Relaxed structures: Ge3Si7

In Ge3Si7, one Si atom in 21 (site 6 of 7) was replaced by Al, Ga or As. All runs used one cell of 30 atoms, in which the atoms and the lattice relaxed.

Al substituting for Si (site 6 of 7) in Ge3Si7 (Cm), 1 in 21, relaxed in PBE (GPAW):
30
Lattice="-0.0022 -6.8403 -0.0016 5.9226 3.422 0.0009 -1.9732 1.1432 16.0166" pbc="T T T"
Al -0.002 -4.56 0.793
Si 1.974 -1.139 0.801
Si 3.948 2.281 0.802
Si 3.894 -2.311 1.527
Si 0.001 -2.219 1.528
Si 2.03 1.108 1.528
Si -0.001 -2.259 3.893
Si 3.93 -2.286 3.892
Si 1.986 1.136 3.892
Ge 1.964 -3.423 4.718
Ge -0.001 0.011 4.719
Ge 3.956 -0.002 4.712
Ge 1.966 -3.419 7.204
Ge -0.001 0.009 7.205
Ge 3.952 0.001 7.196
Ge -0.004 -4.557 8.103
Ge 1.977 -1.136 8.088
Ge 3.949 2.28 8.088
Si -0.006 -4.554 10.531
Si 1.978 -1.134 10.521
Si 3.948 2.279 10.521
Si 0.007 -2.271 11.271
Si 3.946 -2.286 11.271
Si 1.968 1.147 11.273
Si 3.947 -2.278 13.65
Si 0.001 -2.276 13.65
Si 1.974 1.144 13.652
Si 3.951 0.002 14.35
Si 1.974 -3.418 14.423
Si 0.001 0.002 14.424

Ga substituting for Si (site 6 of 7) in Ge3Si7 (Cm), 1 in 21, relaxed in PBE (GPAW):
30
Lattice="-0.0021 -6.8349 -0.0022 5.9177 3.4193 0.0016 -1.9705 1.1437 16.0071" pbc="T T T"
Ga -0.002 -4.555 0.795
Si 1.972 -1.138 0.8
Si 3.945 2.28 0.801
Si 3.903 -2.303 1.523
Si 0.001 -2.231 1.523
Si 2.016 1.114 1.523
Si -0.001 -2.259 3.888
Si 3.93 -2.282 3.888
Si 1.983 1.136 3.888
Ge 1.963 -3.419 4.711
Ge 0 0.011 4.713
Ge 3.952 -0.001 4.707
Ge 1.966 -3.415 7.197
Ge 0 0.01 7.199
Ge 3.949 0.002 7.191
Ge -0.002 -4.553 8.095
Ge 1.975 -1.135 8.083
Ge 3.946 2.279 8.084
Si -0.004 -4.55 10.524
Si 1.977 -1.132 10.515
Si 3.946 2.279 10.516
Si 0.007 -2.27 11.266
Si 3.944 -2.282 11.266
Si 1.969 1.146 11.269
Si -0.001 -2.275 13.646
Si 3.945 -2.272 13.645
Si 1.975 1.143 13.648
Si 1.973 -3.414 14.414
Si 0.002 0.003 14.416
Si 3.948 0.003 14.357

As substituting for Si (site 6 of 7) in Ge3Si7 (Cm), 1 in 21, relaxed in PBE (GPAW):
30
Lattice="0.0024 -6.8349 -0.0017 5.9204 3.4154 -0.0018 -1.9814 1.144 15.9623" pbc="T T T"
Si 1.973 -1.146 0.743
Si 3.952 2.281 0.743
As 0.005 -4.558 0.782
Si 3.873 -2.321 1.534
Si -0.001 -2.192 1.536
Si 2.053 1.092 1.53
Si -0.003 -2.276 3.888
Si 3.945 -2.277 3.886
Si 1.972 1.14 3.885
Ge 1.97 -3.417 4.697
Ge -0.003 0.004 4.699
Ge 3.946 0 4.698
Ge 1.969 -3.416 7.185
Ge -0.005 0.004 7.186
Ge 3.946 0 7.188
Ge 0 -4.555 8.069
Ge 1.97 -1.137 8.065
Ge 3.942 2.279 8.065
Si -0.006 -4.552 10.499
Si 1.969 -1.136 10.491
Si 3.941 2.28 10.491
Si -0.009 -2.276 11.241
Si 3.942 -2.272 11.24
Si 1.971 1.14 11.24
Si 0.004 -2.272 13.612
Si 3.944 -2.286 13.61
Si 1.959 1.147 13.613
Si 1.97 -3.414 14.349
Si 3.943 0.001 14.297
Si -0.006 0.002 14.351
